Hexagonal ScHfSnN from first principles

ScHfSnN was built from ScTiSnN (P63mc) by replacing Ti by Hf.

Method
We optimised the atoms and lattice with plane-wave r2SCAN in our DFT code, keeping the symmetry. For comparison we relaxed it with PBEsol (our DFT code) and the machine-learned potential MACE-MPA-0.

Computing times, on virtual CPUs of a shared AMD EPYC server
Method | k-points | One run
r2SCAN (our DFT code) | 13×13×3 | 78 s on 1 CPU
PBEsol (our DFT code) | 13×13×3 | 48 s on 1 CPU
mBEEF (VASP) | 13×13×3 | not given
MS2 (VASP) | 13×13×3 | not given
HSE06 (our DFT code) | 11×11×3 | 58 s on 8 CPUs
MACE-MPA-0 | n/a | under 1 s on 1 CPU
One run is the wall time to compute the 8-atom cell from scratch, at fixed geometry with those k-points, plus any analysis of its bands, orbitals and charges, which differs between methods.

The resistivity is only the part that phonons cause in a perfect, ordered crystal, by the Boltzmann equation with harmonic phonons and no thermal expansion. In tests, half of 74 compounds measured 1.1 to 2 times r2SCAN's value, or 1.2 to 2.1 times PBEsol's, in part from their defects. A quarter measured more, carbides often several times as much, and a few about a third less than was computed. Spin-orbit coupling is left out, and can matter with Hf: in tests with Ta, W, Re, Ir and Pt, leaving it out put the resistivity 4 to 36% low. The mean over directions is the inverse of the mean conductivity, and is near a polycrystal's value.

Structure
The crystal is hexagonal (P63mc). Its primitive cell in extended XYZ format, in Å:
8
Lattice="3.2701 0 0 -1.635 2.832 0 0 0 14.4241" pbc="T T T"
N 0 0 6.071
N 0 0 13.283
Sc 0 1.888 0.042
Sc 1.635 0.944 7.254
Hf 0 1.888 4.825
Hf 1.635 0.944 12.037
Sn 0 1.888 9.662
Sn 1.635 0.944 2.449

Properties
Property | r2SCAN | PBEsol | MACE-MPA-0
Formation energy (eV/atom) | −1.285 | −1.314 | −1.188
Volume per atom (Å³) | 16.70 | 16.34 | 16.93
Resistivity from phonons at 300 K (mean over directions), in μΩ cm | 19.4 | 17.7 | n/a
Bulk modulus (GPa) | n/a | 139 | 131

It has no band gap in r2SCAN, and the states at the Fermi level are mainly Hf d and Sc d. It has none in HSE06 either.

Stability
At 0 K, r2SCAN finds no imaginary vibration in a supercell of 400 atoms.